Relaxed structures: BaIn2Ga

Films of BaIn2Ga with (010) faces were cut to different thicknesses. Each has the bulk's composition, and bare surfaces. Indices refer to the conventional cell of the ordered crystal (Amm2). The in-plane lattice was held at the bulk's, and all atoms relaxed.

BaIn2Ga (Amm2), relaxed in PBEsol:
{"group": "Amm2", "cell": {"a": 7.387, "b": 5.04, "c": 11.795}, "sites": [["Ba", "2a", 0, 0, 0], ["Ba", "2b", 0.5, 0, 0.1939], ["Ga", "4c", 0.1885, 0, 0.7177], ["In", "2a", 0, 0, 0.2936], ["In", "2b", 0.5, 0, 0.8941], ["In", "4c", 0.2992, 0, 0.486]]}

The (010) surface of BaIn2Ga (Amm2), 5.0 Å film, relaxed in r2SCAN:
16
Lattice="12.0399 0 0 0 7.5119 0 0 0 15.5222" pbc="T T F"
Ba 6.245 0 6.035
In 2.237 0 6.158
Ba 3.524 3.756 6.217
In 7.593 3.756 6.199
In 0.154 2.237 6.704
In 0.154 5.275 6.704
Ga 9.377 1.332 6.874
Ga 9.377 6.18 6.874
Ga 3.357 1.332 8.648
Ga 3.357 6.18 8.648
In 6.174 2.237 8.819
In 6.174 5.275 8.819
In 1.573 3.756 9.323
Ba 9.544 3.756 9.305
In 8.257 0 9.364
Ba 0.225 0 9.488

The (010) surface of BaIn2Ga (Amm2), 5.0 Å film, relaxed in PBEsol:
16
Lattice="11.7955 0 0 0 7.3872 0 0 0 15.5222" pbc="T T F"
Ba 6.085 0 6.05
In 2.239 0 6.151
Ba 3.484 3.694 6.23
In 7.409 3.694 6.231
In 0.169 2.184 6.715
In 0.169 5.203 6.715
Ga 9.161 1.326 6.883
Ga 9.161 6.061 6.883
Ga 3.264 1.326 8.64
Ga 3.264 6.061 8.64
In 6.067 2.184 8.807
In 6.067 5.203 8.807
In 1.511 3.694 9.291
Ba 9.382 3.694 9.292
In 8.136 0 9.371
Ba 0.187 0 9.472

The (010) surface of BaIn2Ga (Amm2), 7.6 Å film, relaxed in r2SCAN:
24
Lattice="12.0399 0 0 0 7.5119 0 0 0 18.0444" pbc="T T F"
Ba 6.291 0 6.127
In 7.322 3.756 6.227
In 0.18 2.267 6.346
In 0.18 5.245 6.346
In 2.556 0 6.431
Ba 3.548 3.756 6.358
Ga 9.422 1.319 6.544
Ga 9.422 6.192 6.544
In 8.336 0 9.022
Ba 11.965 0 9.022
Ga 3.305 1.409 9.022
In 6.135 2.242 9.022
In 1.333 3.756 9.022
Ba 9.668 3.756 9.022
In 6.135 5.27 9.022
Ga 3.305 6.103 9.022
Ga 9.422 1.319 11.501
Ga 9.422 6.192 11.501
In 2.556 0 11.614
In 0.18 2.267 11.699
Ba 3.548 3.756 11.686
In 0.18 5.245 11.699
In 7.322 3.756 11.817
Ba 6.291 0 11.917

The (010) surface of BaIn2Ga (Amm2), 7.6 Å film, relaxed in PBEsol:
24
Lattice="11.7955 0 0 0 7.3872 0 0 0 18.0444" pbc="T T F"
Ba 6.145 0 6.167
In 7.154 3.694 6.304
In 0.194 2.215 6.384
Ba 3.502 3.694 6.407
In 0.194 5.173 6.384
In 2.514 0 6.47
Ga 9.214 1.324 6.576
Ga 9.214 6.063 6.576
In 8.179 0 9.022
Ba 11.717 0 9.022
Ga 3.226 1.397 9.022
In 6.014 2.188 9.022
In 1.294 3.694 9.022
Ba 9.491 3.694 9.022
In 6.014 5.199 9.022
Ga 3.226 5.99 9.022
Ga 9.214 1.324 11.468
Ga 9.214 6.063 11.468
In 2.514 0 11.574
Ba 3.502 3.694 11.637
In 0.194 2.215 11.66
In 7.154 3.694 11.741
In 0.194 5.173 11.66
Ba 6.145 0 11.877

The (010) surface of BaIn2Ga (Amm2), 10.1 Å film, relaxed in r2SCAN:
32
Lattice="12.0399 0 0 0 7.5119 0 0 0 20.5666" pbc="T T F"
Ba 6.359 0 6.088
In 7.31 3.756 6.16
In 0.174 2.264 6.343
In 0.174 5.248 6.343
In 2.607 0 6.41
Ba 3.505 3.756 6.392
Ga 9.48 1.307 6.514
Ga 9.48 6.204 6.514
In 6.17 2.254 8.891
In 6.17 5.258 8.891
In 8.419 0 9.037
Ba 11.979 0 9.002
Ga 3.305 1.391 9.026
Ba 9.687 3.756 8.968
Ga 3.305 6.121 9.026
In 1.238 3.756 9.07
In 2.399 0 11.529
Ga 9.325 1.391 11.541
In 7.258 3.756 11.497
Ga 9.325 6.121 11.541
Ba 5.959 0 11.565
Ba 3.667 3.756 11.599
In 0.15 2.254 11.676
In 0.15 5.258 11.676
Ga 3.46 1.307 14.053
Ga 3.46 6.204 14.053
In 8.627 0 14.157
In 6.194 2.264 14.224
Ba 9.525 3.756 14.175
In 6.194 5.248 14.224
In 1.29 3.756 14.407
Ba 0.339 0 14.479

The (010) surface of BaIn2Ga (Amm2), 10.1 Å film, relaxed in PBEsol:
32
Lattice="11.7955 0 0 0 7.3872 0 0 0 20.5666" pbc="T T F"
Ba 6.209 0 6.143
In 7.178 3.694 6.209
In 2.55 0 6.442
In 0.192 2.21 6.394
Ba 3.46 3.694 6.438
In 0.192 5.178 6.394
Ga 9.265 1.316 6.555
Ga 9.265 6.071 6.555
In 6.041 2.203 8.9
In 6.041 5.185 8.9
In 8.252 0 9.047
Ba 11.736 0 9.022
Ga 3.231 1.388 9.033
Ba 9.492 3.694 8.995
Ga 3.231 5.999 9.033
In 1.212 3.694 9.078
In 2.355 0 11.52
Ba 5.838 0 11.545
Ga 9.129 1.388 11.533
In 7.11 3.694 11.489
Ga 9.129 5.999 11.533
Ba 3.594 3.694 11.572
In 0.143 2.203 11.666
In 0.143 5.185 11.666
Ga 3.367 1.316 14.011
Ga 3.367 6.071 14.011
In 8.448 0 14.124
Ba 9.358 3.694 14.129
In 6.09 2.21 14.173
In 6.09 5.178 14.173
Ba 0.312 0 14.423
In 1.281 3.694 14.358

The (010) surface of BaIn2Ga (Amm2), 12.6 Å film, relaxed in r2SCAN:
40
Lattice="12.0399 0 0 0 7.5119 0 0 0 23.0888" pbc="T T F"
Ba 6.369 0 6.119
In 7.322 3.756 6.195
In 0.19 2.269 6.317
In 0.19 5.243 6.317
In 2.626 0 6.393
Ba 3.524 3.756 6.385
Ga 9.481 1.309 6.555
Ga 9.481 6.203 6.555
Ba 11.993 0 8.936
In 6.174 2.25 8.889
In 6.174 5.262 8.889
Ga 3.321 1.395 9.008
In 1.248 3.756 9.031
Ba 9.695 3.756 8.973
Ga 3.321 6.117 9.008
In 8.434 0 9.099
In 2.416 0 11.544
Ba 5.878 0 11.544
Ga 9.307 1.438 11.544
In 0.204 2.242 11.544
Ba 3.723 3.756 11.544
In 7.253 3.756 11.544
In 0.204 5.27 11.544
Ga 9.307 6.074 11.544
In 8.434 0 13.99
Ga 3.321 1.395 14.081
In 1.248 3.756 14.058
Ba 9.695 3.756 14.116
Ga 3.321 6.117 14.081
Ba 11.993 0 14.153
In 6.174 2.25 14.2
In 6.174 5.262 14.2
Ga 9.481 1.309 16.534
Ga 9.481 6.203 16.534
In 2.626 0 16.696
Ba 3.524 3.756 16.704
In 0.19 2.269 16.772
In 0.19 5.243 16.772
In 7.322 3.756 16.894
Ba 6.369 0 16.97

The (010) surface of BaIn2Ga (Amm2), 12.6 Å film, relaxed in PBEsol:
40
Lattice="11.7955 0 0 0 7.3872 0 0 0 23.0888" pbc="T T F"
Ba 6.22 0 6.185
In 7.188 3.694 6.252
In 2.57 0 6.433
In 0.203 2.218 6.369
Ba 3.48 3.694 6.441
In 0.203 5.169 6.369
Ga 9.272 1.314 6.595
Ga 9.272 6.073 6.595
In 6.04 2.2 8.908
In 6.04 5.187 8.908
Ba 11.762 0 8.962
Ga 3.25 1.388 9.027
In 1.223 3.694 9.041
Ba 9.491 3.694 9.006
Ga 3.25 5.999 9.027
In 8.271 0 9.106
In 2.375 0 11.544
Ba 5.79 0 11.544
Ga 9.126 1.43 11.544
In 0.18 2.193 11.544
Ba 3.627 3.694 11.544
In 7.097 3.694 11.544
In 0.18 5.194 11.544
Ga 9.126 5.957 11.544
In 8.271 0 13.983
In 1.223 3.694 14.048
Ba 11.762 0 14.127
Ga 3.25 1.388 14.062
Ba 9.491 3.694 14.083
Ga 3.25 5.999 14.062
In 6.04 2.2 14.181
In 6.04 5.187 14.181
Ga 9.272 1.314 16.494
Ga 9.272 6.073 16.494
Ba 3.48 3.694 16.648
In 2.57 0 16.656
In 0.203 2.218 16.72
In 0.203 5.169 16.72
In 7.188 3.694 16.837
Ba 6.22 0 16.904
